Relaxed structures: NbSe2

In NbSe2, every Se atom was replaced by O, S or Te. Each began in the structure of NbSe2, and the atoms and the lattice relaxed within its symmetry.

NbSe2 (P63/mmc), relaxed in SCAN+rVV10 (VASP):
{"group": "P6_3/mmc", "cell": {"a": 3.465, "c": 25.269}, "sites": [["Nb", "2a", 0, 0, 0], ["Nb", "2b", 0, 0, 0.25], ["Se", "4f", "1/3", "2/3", 0.0656], ["Se", "4f", "1/3", "2/3", 0.6844]]}

NbSe2 (P63/mmc), relaxed in optB88-vdW (CP2K):
{"group": "P6_3/mmc", "cell": {"a": 3.508, "c": 25.608}, "sites": [["Nb", "2a", 0, 0, 0], ["Nb", "2b", 0, 0, 0.25], ["Se", "4f", "1/3", "2/3", 0.0657], ["Se", "4f", "1/3", "2/3", 0.6842]]}

NbO2 (P63/mmc), unstable to distortion according to a learned potential, relaxed in rVV10 (our DFT code):
{"group": "P6_3/mmc", "cell": {"a": 3.047, "c": 18.86}, "sites": [["Nb", "2a", 0, 0, 0], ["Nb", "2b", 0, 0, 0.25], ["O", "4f", "1/3", "2/3", 0.0581], ["O", "4f", "1/3", "2/3", 0.6873]]}

NbO2 (P63/mmc), unstable to distortion according to a learned potential, relaxed in SCAN+rVV10 (VASP):
{"group": "P6_3/mmc", "cell": {"a": 3.005, "c": 18.702}, "sites": [["Nb", "2a", 0, 0, 0], ["Nb", "2b", 0, 0, 0.25], ["O", "4f", "1/3", "2/3", 0.0578], ["O", "4f", "1/3", "2/3", 0.6876]]}

NbO2 (P63/mmc), unstable to distortion according to a learned potential, relaxed in HSE06+D3(BJ) (our DFT code):
{"group": "P6_3/mmc", "cell": {"a": 2.973, "c": 18.483}, "sites": [["Nb", "2a", 0, 0, 0], ["Nb", "2b", 0, 0, 0.25], ["O", "4f", "1/3", "2/3", 0.0588], ["O", "4f", "1/3", "2/3", 0.6873]]}

NbS2 (P63/mmc), relaxed in SCAN+rVV10 (VASP):
{"group": "P6_3/mmc", "cell": {"a": 3.35, "c": 23.802}, "sites": [["Nb", "2a", 0, 0, 0], ["Nb", "2b", 0, 0, 0.25], ["S", "4f", "1/3", "2/3", 0.0644], ["S", "4f", "1/3", "2/3", 0.6852]]}

NbTe2 (P63/mmc), relaxed in SCAN+rVV10 (VASP):
{"group": "P6_3/mmc", "cell": {"a": 3.661, "c": 27.202}, "sites": [["Nb", "2a", 0, 0, 0], ["Nb", "2b", 0, 0, 0.25], ["Te", "4f", "1/3", "2/3", 0.0671], ["Te", "4f", "1/3", "2/3", 0.6834]]}

NbTe2 (P63/mmc), relaxed in HSE06+D3(BJ) (our DFT code):
{"group": "P6_3/mmc", "cell": {"a": 3.593, "c": 25.503}, "sites": [["Nb", "2a", 0, 0, 0], ["Nb", "2b", 0, 0, 0.25], ["Te", "4f", "1/3", "2/3", 0.0713], ["Te", "4f", "1/3", "2/3", 0.6795]]}

NbTe2 (P63/mmc), relaxed in optB88-vdW (CP2K):
{"group": "P6_3/mmc", "cell": {"a": 3.766, "c": 27.631}, "sites": [["Nb", "2a", 0, 0, 0], ["Nb", "2b", 0, 0, 0.25], ["Te", "4f", "1/3", "2/3", 0.0662], ["Te", "4f", "1/3", "2/3", 0.6838]]}

NbS2 (P63/mmc), held on the lattice of NbSe2, relaxed in rVV10 (our DFT code):
{"group": "P6_3/mmc", "cell": {"a": 3.514, "c": 25.307}, "sites": [["Nb", "2a", 0, 0, 0], ["Nb", "2b", 0, 0, 0.25], ["S", "4f", "1/3", "2/3", 0.0597], ["S", "4f", "1/3", "2/3", 0.6892]]}

NbS2 (P63/mmc), held on the lattice of NbSe2, relaxed in SCAN+rVV10 (VASP):
{"group": "P6_3/mmc", "cell": {"a": 3.465, "c": 25.278}, "sites": [["Nb", "2a", 0, 0, 0], ["Nb", "2b", 0, 0, 0.25], ["S", "4f", "1/3", "2/3", 0.059], ["S", "4f", "1/3", "2/3", 0.6901]]}

NbS2 (P63/mmc), held on the lattice of NbSe2, relaxed in HSE06+D3(BJ) (our DFT code):
{"group": "P6_3/mmc", "cell": {"a": 3.386, "c": 23.934}, "sites": [["Nb", "2a", 0, 0, 0], ["Nb", "2b", 0, 0, 0.25], ["S", "4f", "1/3", "2/3", 0.0631], ["S", "4f", "1/3", "2/3", 0.6864]]}
